Relaxed structures: WMo3Te8

Biaxial strain was applied to WMo3Te8 in the (010) plane. Positive strain is tensile. Indices refer to the conventional cell of the ordered crystal (Imm2). On the hexagonal axes of the simpler crystal in which Mo and W aren't told apart, (010) is of the type {0001}. The atoms and the rest of the lattice relaxed, so that the only stress is the imposed one.

WMo3Te8 (Imm2), +3% biaxial strain in the (010) plane, relaxed in rev-vdW-DF2 (VASP):
{"group": "Imm2", "cell": {"a": 3.641, "b": 27.712, "c": 6.307}, "sites": [["Mo", "2b", 0, 0.5, 0.6676], ["Mo", "4d", 0, 0.25, 0.3333], ["Te", "4d", 0, 0.0643, 0.3332], ["Te", "4d", 0, 0.1858, 0.6665], ["Te", "4d", 0, 0.3141, 0.6667], ["Te", "4d", 0, 0.4358, 0.3336], ["W", "2a", 0, 0, 0.6659]]}

WMo3Te8 (Imm2), +3% biaxial strain in the (010) plane, other dimensions held, relaxed in rev-vdW-DF2 (VASP):
{"group": "Imm2", "cell": {"a": 3.641, "b": 28.14, "c": 6.307}, "sites": [["Mo", "2b", 0, 0.5, 0.6675], ["Mo", "4d", 0, 0.25, 0.3332], ["Te", "4d", 0, 0.0634, 0.3333], ["Te", "4d", 0, 0.1867, 0.6665], ["Te", "4d", 0, 0.3132, 0.6666], ["Te", "4d", 0, 0.4367, 0.3336], ["W", "2a", 0, 0, 0.6659]]}
